Relaxed structures: SrGeN2

One point defect at a time was put into SrGeN2: Ge vacancy; Sr vacancy; Ge-on-Sr antisite. The perfect cell has 32 atoms. Its lattice was held, and the atoms relaxed.

SrGeN2 (I-42d), relaxed in r2SCAN (VASP):
{"group": "I-42d", "cell": {"a": 5.657, "c": 7.192}, "sites": [["Ge", "4b", 0, 0, 0.5], ["N", "8d", 0.15, 0.25, 0.625], ["Sr", "4a", 0, 0, 0]]}

SrGeN2 (I-42d), relaxed in PBEsol (Quantum ESPRESSO):
{"group": "I-42d", "cell": {"a": 5.64, "c": 7.125}, "sites": [["Ge", "4b", 0, 0, 0.5], ["N", "8d", 0.1541, 0.25, 0.625], ["Sr", "4a", 0, 0, 0]]}

A neutral Ge vacancy in SrGeN2 (I-42d), 32-atom cell, spin-polarized, relaxed in r2SCAN (VASP):
{"group": "I-4", "cell": {"a": 8.0, "c": 14.384}, "sites": [["Ge", "2b", 0, 0, 0.5], ["Ge", "2c", 0, 0.5, 0.25], ["Ge", "2d", 0, 0.5, 0.75], ["Ge", "8g", 0.2381, 0.7568, 0.3727], ["N", "8g", 0.0344, 0.8066, 0.4296], ["N", "8g", 0.0434, 0.3003, 0.6872], ["N", "8g", 0.0511, 0.3017, 0.1859], ["N", "8g", 0.0738, 0.7728, 0.9438], ["Sr", "4e", 0, 0, 0.2597], ["Sr", "4f", 0, 0.5, 0.0171], ["Sr", "8g", 0.2285, 0.2377, 0.8846]]}

A neutral Ge vacancy in SrGeN2 (I-42d), 32-atom cell, spin-polarized, relaxed in PBEsol (Quantum ESPRESSO):
{"group": "I-4", "cell": {"a": 7.976, "c": 14.249}, "sites": [["Ge", "2b", 0, 0, 0.5], ["Ge", "2c", 0, 0.5, 0.25], ["Ge", "2d", 0, 0.5, 0.75], ["Ge", "8g", 0.2388, 0.7561, 0.3733], ["N", "8g", 0.0316, 0.8051, 0.4288], ["N", "8g", 0.0397, 0.2997, 0.6856], ["N", "8g", 0.0501, 0.2989, 0.1868], ["N", "8g", 0.0737, 0.7711, 0.9454], ["Sr", "4e", 0, 0, 0.2637], ["Sr", "4f", 0, 0.5, 0.0148], ["Sr", "8g", 0.2258, 0.2326, 0.8866]]}

A neutral Sr vacancy in SrGeN2 (I-42d), 32-atom cell, spin-polarized, relaxed in r2SCAN (VASP):
{"group": "I-4", "cell": {"a": 8.0, "c": 14.384}, "sites": [["Ge", "4e", 0, 0, 0.2577], ["Ge", "4f", 0, 0.5, 0.5003], ["Ge", "8g", 0.2481, 0.2487, 0.8723], ["N", "8g", 0.0414, 0.7992, 0.6805], ["N", "8g", 0.0542, 0.3047, 0.4353], ["N", "8g", 0.0579, 0.7996, 0.1973], ["N", "8g", 0.0581, 0.3052, 0.9384], ["Sr", "2b", 0, 0, 0.5], ["Sr", "2c", 0, 0.5, 0.25], ["Sr", "2d", 0, 0.5, 0.75], ["Sr", "8g", 0.2187, 0.229, 0.107]]}

A neutral Sr vacancy in SrGeN2 (I-42d), 32-atom cell, spin-polarized, relaxed in PBEsol (Quantum ESPRESSO) (doubtful):
{"group": "I-4", "cell": {"a": 7.976, "c": 14.249}, "sites": [["Ge", "4e", 0, 0, 0.2576], ["Ge", "4f", 0, 0.5, 0.5008], ["Ge", "8g", 0.2482, 0.2488, 0.8723], ["N", "8g", 0.0396, 0.7976, 0.6803], ["N", "8g", 0.0518, 0.3022, 0.4356], ["N", "8g", 0.0554, 0.7974, 0.1971], ["N", "8g", 0.0557, 0.3019, 0.9388], ["Sr", "2b", 0, 0, 0.5], ["Sr", "2c", 0, 0.5, 0.25], ["Sr", "2d", 0, 0.5, 0.75], ["Sr", "8g", 0.2191, 0.2298, 0.1068]]}

A neutral Ge-on-Sr antisite in SrGeN2 (I-42d), 32-atom cell, relaxed in r2SCAN (VASP):
{"group": "I-4", "cell": {"a": 8.0, "c": 14.384}, "sites": [["Ge", "2a", 0, 0, 0], ["Ge", "4e", 0, 0, 0.2534], ["Ge", "4f", 0, 0.5, 0.0022], ["Ge", "8g", 0.2471, 0.7504, 0.1252], ["N", "8g", 0.0487, 0.798, 0.6843], ["N", "8g", 0.0498, 0.3013, 0.4364], ["N", "8g", 0.0519, 0.7998, 0.1915], ["N", "8g", 0.0531, 0.2935, 0.9424], ["Sr", "2b", 0, 0, 0.5], ["Sr", "2c", 0, 0.5, 0.25], ["Sr", "2d", 0, 0.5, 0.75], ["Sr", "8g", 0.2419, 0.2443, 0.1207]]}

A neutral Ge-on-Sr antisite in SrGeN2 (I-42d), 32-atom cell, relaxed in PBEsol (Quantum ESPRESSO):
{"group": "I-4", "cell": {"a": 7.976, "c": 14.249}, "sites": [["Ge", "2a", 0, 0, 0], ["Ge", "4e", 0, 0, 0.2532], ["Ge", "4f", 0, 0.5, 0.0022], ["Ge", "8g", 0.2472, 0.7505, 0.1251], ["N", "8g", 0.0467, 0.7959, 0.6845], ["N", "8g", 0.0478, 0.2991, 0.4363], ["N", "8g", 0.0495, 0.7979, 0.1911], ["N", "8g", 0.0513, 0.2914, 0.9429], ["Sr", "2b", 0, 0, 0.5], ["Sr", "2c", 0, 0.5, 0.25], ["Sr", "2d", 0, 0.5, 0.75], ["Sr", "8g", 0.2422, 0.2442, 0.1205]]}
